Relaxed structures: TiPt8

The amount of Au in TiPt8 was varied, by putting it in place of one Pt atom (next to 11 Pt and 1 Ti) in cells of 27, 18 and 9 atoms. In each cell the atoms and the lattice relaxed.

Au substituting for Pt (next to 11 Pt and 1 Ti) in TiPt8 (I4/mmm), 4.17% Au, relaxed in r2SCAN:
{"group": "Imm2", "cell": {"a": 8.38, "b": 11.744, "c": 8.359}, "sites": [["Au", "2a", 0, 0, 0.6672], ["Pt", "2a", 0, 0, 0.3279], ["Pt", "4c", 0.1606, 0.5, 0.1614], ["Pt", "4c", 0.1617, 0.5, 0.8381], ["Pt", "4c", 0.1711, 0.5, 0.5], ["Pt", "4d", 0, 0.3329, 0.6712], ["Pt", "4d", 0, 0.3337, 0.3293], ["Pt", "8e", 0.1616, 0.1666, 0.8387], ["Pt", "8e", 0.1617, 0.1671, 0.1618], ["Pt", "8e", 0.1722, 0.1676, 0.4991], ["Ti", "2a", 0, 0, 0.0066], ["Ti", "4d", 0, 0.3332, 0.9998]]}

Au substituting for Pt (next to 11 Pt and 1 Ti) in TiPt8 (I4/mmm), 4.17% Au, relaxed in PBEsol:
{"group": "Imm2", "cell": {"a": 8.323, "b": 11.691, "c": 8.307}, "sites": [["Au", "2a", 0, 0, 0.6675], ["Pt", "2a", 0, 0, 0.3282], ["Pt", "4c", 0.1608, 0.5, 0.1618], ["Pt", "4c", 0.162, 0.5, 0.8379], ["Pt", "4c", 0.1709, 0.5, 0.5], ["Pt", "4d", 0, 0.3329, 0.671], ["Pt", "4d", 0, 0.3336, 0.3295], ["Pt", "8e", 0.162, 0.1669, 0.1621], ["Pt", "8e", 0.1621, 0.1667, 0.8383], ["Pt", "8e", 0.1719, 0.1676, 0.4992], ["Ti", "2a", 0, 0, 0.0058], ["Ti", "4d", 0, 0.3332, 0.9999]]}

Au substituting for Pt (next to 11 Pt and 1 Ti) in TiPt8 (I4/mmm), 4.17% Au, relaxed in HSE06:
{"group": "Imm2", "cell": {"a": 8.365, "b": 11.687, "c": 8.336}, "sites": [["Au", "2a", 0, 0, 0.6666], ["Pt", "2a", 0, 0, 0.3279], ["Pt", "4c", 0.161, 0.5, 0.1613], ["Pt", "4c", 0.1616, 0.5, 0.8379], ["Pt", "4c", 0.1711, 0.5, 0.5002], ["Pt", "4d", 0, 0.3331, 0.6713], ["Pt", "4d", 0, 0.3341, 0.3292], ["Pt", "8e", 0.161, 0.1665, 0.8391], ["Pt", "8e", 0.1614, 0.1674, 0.1615], ["Pt", "8e", 0.1722, 0.1674, 0.4992], ["Ti", "2a", 0, 0, 0.0071], ["Ti", "4d", 0, 0.3332, 0.9997]]}

Au substituting for Pt (next to 11 Pt and 1 Ti) in TiPt8 (I4/mmm), 6.25% Au, relaxed in r2SCAN:
18
Lattice="4.1897 -4.1971 1.9573 4.1897 4.1971 -1.9573 0 -0.0036 7.8214" pbc="T T T"
Au 2.785 0 0
Pt 5.626 0 0
Ti 8.323 0 0
Pt 5.541 2.821 0.012
Pt 4.207 -1.458 1.977
Pt 7.029 -1.345 1.962
Pt 1.355 1.341 1.967
Pt 4.19 1.428 1.975
Pt 2.83 -2.836 3.917
Pt 2.758 -0.002 3.911
Pt 5.62 -0.002 3.911
Ti 8.379 -0.002 3.911
Pt 2.83 2.833 3.905
Pt 4.19 -1.432 5.846
Pt 4.207 1.454 5.845
Pt 1.355 -1.345 5.854
Pt 7.029 1.341 5.859
Pt 5.541 -2.825 7.81

Au substituting for Pt (next to 11 Pt and 1 Ti) in TiPt8 (I4/mmm), 6.25% Au, relaxed in PBEsol:
18
Lattice="4.1637 -4.1694 1.9476 4.1637 4.1694 -1.9476 0 -0.0034 7.7834" pbc="T T T"
Au 2.766 0 0
Pt 5.589 0 0
Ti 8.278 0 0
Pt 5.508 2.801 0.011
Pt 4.179 -1.443 1.966
Pt 6.982 -1.338 1.951
Pt 1.349 1.339 1.957
Pt 4.164 1.418 1.964
Pt 2.811 -2.815 3.896
Pt 2.743 -0.002 3.892
Pt 5.584 -0.002 3.892
Ti 8.326 -0.002 3.892
Pt 2.811 2.812 3.887
Pt 4.164 -1.422 5.82
Pt 1.349 -1.342 5.826
Pt 6.982 1.335 5.833
Pt 4.179 1.439 5.818
Pt 5.508 -2.804 7.773

Au substituting for Pt (next to 11 Pt and 1 Ti) in TiPt8 (I4/mmm), 6.25% Au, relaxed in HSE06:
18
Lattice="4.1789 -4.1888 1.9471 4.1789 4.1888 -1.9471 0 -0.0022 7.7836" pbc="T T T"
Au 2.782 0 0
Pt 5.614 0 0
Ti 8.295 0 0
Pt 5.526 2.816 0.014
Pt 4.195 -1.456 1.969
Pt 7.014 -1.345 1.956
Pt 1.351 1.333 1.96
Pt 4.178 1.422 1.968
Pt 2.825 -2.832 3.9
Ti 0.001 -0.001 3.892
Pt 2.751 -0.001 3.892
Pt 5.603 -0.001 3.892
Pt 2.825 2.83 3.883
Pt 4.178 -1.424 5.815
Pt 1.351 -1.335 5.823
Pt 7.014 1.343 5.827
Pt 4.195 1.454 5.814
Pt 5.526 -2.818 7.77

Au substituting for Pt (next to 11 Pt and 1 Ti) in TiPt8 (I4/mmm), 12.5% Au, relaxed in r2SCAN:
9
Lattice="0 0 -3.9336 4.1874 -4.2097 -1.9668 -4.1874 -4.2097 -1.9668" pbc="T T T"
Pt 1.349 -7.056 -5.9
Pt 0.016 -5.672 -3.934
Pt 2.832 -5.564 -3.934
Pt 2.832 -2.856 -3.934
Pt 0.016 -2.747 -3.934
Au -1.402 -4.21 -1.967
Pt 1.436 -4.21 -1.967
Ti 4.134 -4.21 -1.967
Pt 1.349 -1.363 -1.967

Au substituting for Pt (next to 11 Pt and 1 Ti) in TiPt8 (I4/mmm), 12.5% Au, relaxed in PBEsol:
9
Lattice="0 0 -3.9121 4.1614 -4.1809 -1.9561 -4.1614 -4.1809 -1.9561" pbc="T T T"
Pt 1.343 -7.002 -5.868
Pt 0.015 -5.628 -3.912
Pt 2.812 -5.527 -3.912
Pt 2.812 -2.835 -3.912
Pt 0.015 -2.733 -3.912
Au -1.396 -4.181 -1.956
Pt 1.425 -4.181 -1.956
Ti 4.114 -4.181 -1.956
Pt 1.343 -1.359 -1.956

Au substituting for Pt (next to 11 Pt and 1 Ti) in TiPt8 (I4/mmm), 12.5% Au, relaxed in HSE06:
9
Lattice="0 0 -3.9247 4.173 -4.1981 -1.9624 -4.173 -4.1981 -1.9624" pbc="T T T"
Pt 1.344 -7.041 -5.887
Pt 0.012 -5.655 -3.925
Pt 2.825 -5.552 -3.925
Pt 2.825 -2.845 -3.925
Pt 0.012 -2.741 -3.925
Au -1.393 -4.198 -1.962
Pt 1.432 -4.198 -1.962
Ti 4.118 -4.198 -1.962
Pt 1.344 -1.355 -1.962
